Relaxed structures: ZrV4W

Hydrostatic pressure was applied to ZrV4W. The atoms and the lattice relaxed at each pressure.

ZrV4W (F-43m), relaxed in LDA (VASP):
{"group": "F-43m", "cell": {"a": 7.028}, "sites": [["V", "16e", 0.1249, 0.1249, 0.6249], ["W", "4c", 0.25, 0.25, 0.25], ["Zr", "4a", 0, 0, 0]]}

ZrV4W (F-43m), relaxed in OFR2 (VASP):
{"group": "F-43m", "cell": {"a": 7.11}, "sites": [["V", "16e", 0.1252, 0.1252, 0.6252], ["W", "4c", 0.25, 0.25, 0.25], ["Zr", "4a", 0, 0, 0]]}

ZrV4W (F-43m), relaxed in r2SCAN+rVV10 (VASP):
{"group": "F-43m", "cell": {"a": 7.123}, "sites": [["V", "16e", 0.1253, 0.1253, 0.6253], ["W", "4c", 0.25, 0.25, 0.25], ["Zr", "4a", 0, 0, 0]]}

ZrV4W (F-43m), relaxed in HISS (our DFT code):
{"group": "F-43m", "cell": {"a": 7.089}, "sites": [["V", "16e", 0.1267, 0.1267, 0.6267], ["W", "4c", 0.25, 0.25, 0.25], ["Zr", "4a", 0, 0, 0]]}

ZrV4W (F-43m), at 3 GPa, relaxed in r2SCAN (our DFT code):
{"group": "F-43m", "cell": {"a": 7.105}, "sites": [["V", "16e", 0.1252, 0.1252, 0.6252], ["W", "4c", 0.25, 0.25, 0.25], ["Zr", "4a", 0, 0, 0]]}

ZrV4W (F-43m), at 3 GPa, relaxed in PBEsol (our DFT code):
{"group": "F-43m", "cell": {"a": 7.051}, "sites": [["V", "16e", 0.125, 0.125, 0.625], ["W", "4c", 0.25, 0.25, 0.25], ["Zr", "4a", 0, 0, 0]]}

ZrV4W (F-43m), at 3 GPa, relaxed in LDA (VASP):
{"group": "F-43m", "cell": {"a": 6.995}, "sites": [["V", "16e", 0.1249, 0.1249, 0.6249], ["W", "4c", 0.25, 0.25, 0.25], ["Zr", "4a", 0, 0, 0]]}

ZrV4W (F-43m), at 3 GPa, relaxed in OFR2 (VASP):
{"group": "F-43m", "cell": {"a": 7.075}, "sites": [["V", "16e", 0.1251, 0.1251, 0.6251], ["W", "4c", 0.25, 0.25, 0.25], ["Zr", "4a", 0, 0, 0]]}

ZrV4W (F-43m), at 3 GPa, relaxed in r2SCAN+rVV10 (VASP):
{"group": "F-43m", "cell": {"a": 7.088}, "sites": [["V", "16e", 0.1252, 0.1252, 0.6252], ["W", "4c", 0.25, 0.25, 0.25], ["Zr", "4a", 0, 0, 0]]}

ZrV4W (F-43m), at 3 GPa, relaxed in HSE06 (our DFT code):
{"group": "F-43m", "cell": {"a": 7.074}, "sites": [["V", "16e", 0.126, 0.126, 0.626], ["W", "4c", 0.25, 0.25, 0.25], ["Zr", "4a", 0, 0, 0]]}

ZrV4W (F-43m), at 3 GPa, relaxed in HISS (our DFT code):
{"group": "F-43m", "cell": {"a": 7.056}, "sites": [["V", "16e", 0.1265, 0.1265, 0.6265], ["W", "4c", 0.25, 0.25, 0.25], ["Zr", "4a", 0, 0, 0]]}

ZrV4W (F-43m), at 3 GPa, relaxed in optB88-vdW (CP2K):
{"group": "F-43m", "cell": {"a": 7.111}, "sites": [["V", "16e", 0.125, 0.125, 0.625], ["W", "4c", 0.25, 0.25, 0.25], ["Zr", "4a", 0, 0, 0]]}

ZrV4W (F-43m), at 6 GPa, relaxed in r2SCAN (our DFT code):
{"group": "F-43m", "cell": {"a": 7.072}, "sites": [["V", "16e", 0.1252, 0.1252, 0.6252], ["W", "4c", 0.25, 0.25, 0.25], ["Zr", "4a", 0, 0, 0]]}

ZrV4W (F-43m), at 6 GPa, relaxed in PBEsol (our DFT code):
{"group": "F-43m", "cell": {"a": 7.018}, "sites": [["V", "16e", 0.125, 0.125, 0.625], ["W", "4c", 0.25, 0.25, 0.25], ["Zr", "4a", 0, 0, 0]]}

ZrV4W (F-43m), at 6 GPa, relaxed in LDA (VASP):
{"group": "F-43m", "cell": {"a": 6.964}, "sites": [["V", "16e", 0.1249, 0.1249, 0.6249], ["W", "4c", 0.25, 0.25, 0.25], ["Zr", "4a", 0, 0, 0]]}

ZrV4W (F-43m), at 6 GPa, relaxed in OFR2 (VASP):
{"group": "F-43m", "cell": {"a": 7.042}, "sites": [["V", "16e", 0.1251, 0.1251, 0.6251], ["W", "4c", 0.25, 0.25, 0.25], ["Zr", "4a", 0, 0, 0]]}

ZrV4W (F-43m), at 6 GPa, relaxed in r2SCAN+rVV10 (VASP):
{"group": "F-43m", "cell": {"a": 7.056}, "sites": [["V", "16e", 0.1252, 0.1252, 0.6252], ["W", "4c", 0.25, 0.25, 0.25], ["Zr", "4a", 0, 0, 0]]}

ZrV4W (F-43m), at 6 GPa, relaxed in HSE06 (our DFT code):
{"group": "F-43m", "cell": {"a": 7.042}, "sites": [["V", "16e", 0.1259, 0.1259, 0.6259], ["W", "4c", 0.25, 0.25, 0.25], ["Zr", "4a", 0, 0, 0]]}

ZrV4W (F-43m), at 6 GPa, relaxed in HISS (our DFT code):
{"group": "F-43m", "cell": {"a": 7.026}, "sites": [["V", "16e", 0.1264, 0.1264, 0.6264], ["W", "4c", 0.25, 0.25, 0.25], ["Zr", "4a", 0, 0, 0]]}

ZrV4W (F-43m), at 6 GPa, relaxed in optB88-vdW (CP2K):
{"group": "F-43m", "cell": {"a": 7.077}, "sites": [["V", "16e", 0.125, 0.125, 0.625], ["W", "4c", 0.25, 0.25, 0.25], ["Zr", "4a", 0, 0, 0]]}

ZrV4W (F-43m), at 9 GPa, relaxed in r2SCAN (our DFT code):
{"group": "F-43m", "cell": {"a": 7.04}, "sites": [["V", "16e", 0.1252, 0.1252, 0.6252], ["W", "4c", 0.25, 0.25, 0.25], ["Zr", "4a", 0, 0, 0]]}

ZrV4W (F-43m), at 9 GPa, relaxed in PBEsol (our DFT code):
{"group": "F-43m", "cell": {"a": 6.988}, "sites": [["V", "16e", 0.125, 0.125, 0.625], ["W", "4c", 0.25, 0.25, 0.25], ["Zr", "4a", 0, 0, 0]]}

ZrV4W (F-43m), at 9 GPa, relaxed in LDA (VASP):
{"group": "F-43m", "cell": {"a": 6.935}, "sites": [["V", "16e", 0.1249, 0.1249, 0.6249], ["W", "4c", 0.25, 0.25, 0.25], ["Zr", "4a", 0, 0, 0]]}

ZrV4W (F-43m), at 9 GPa, relaxed in OFR2 (VASP):
{"group": "F-43m", "cell": {"a": 7.011}, "sites": [["V", "16e", 0.1251, 0.1251, 0.6251], ["W", "4c", 0.25, 0.25, 0.25], ["Zr", "4a", 0, 0, 0]]}

ZrV4W (F-43m), at 9 GPa, relaxed in r2SCAN+rVV10 (VASP):
{"group": "F-43m", "cell": {"a": 7.025}, "sites": [["V", "16e", 0.1252, 0.1252, 0.6252], ["W", "4c", 0.25, 0.25, 0.25], ["Zr", "4a", 0, 0, 0]]}

ZrV4W (F-43m), at 9 GPa, relaxed in HSE06 (our DFT code):
{"group": "F-43m", "cell": {"a": 7.013}, "sites": [["V", "16e", 0.1258, 0.1258, 0.6258], ["W", "4c", 0.25, 0.25, 0.25], ["Zr", "4a", 0, 0, 0]]}

ZrV4W (F-43m), at 9 GPa, relaxed in HISS (our DFT code):
{"group": "F-43m", "cell": {"a": 6.998}, "sites": [["V", "16e", 0.1263, 0.1263, 0.6263], ["W", "4c", 0.25, 0.25, 0.25], ["Zr", "4a", 0, 0, 0]]}

ZrV4W (F-43m), at 9 GPa, relaxed in optB88-vdW (CP2K):
{"group": "F-43m", "cell": {"a": 7.045}, "sites": [["V", "16e", 0.125, 0.125, 0.625], ["W", "4c", 0.25, 0.25, 0.25], ["Zr", "4a", 0, 0, 0]]}
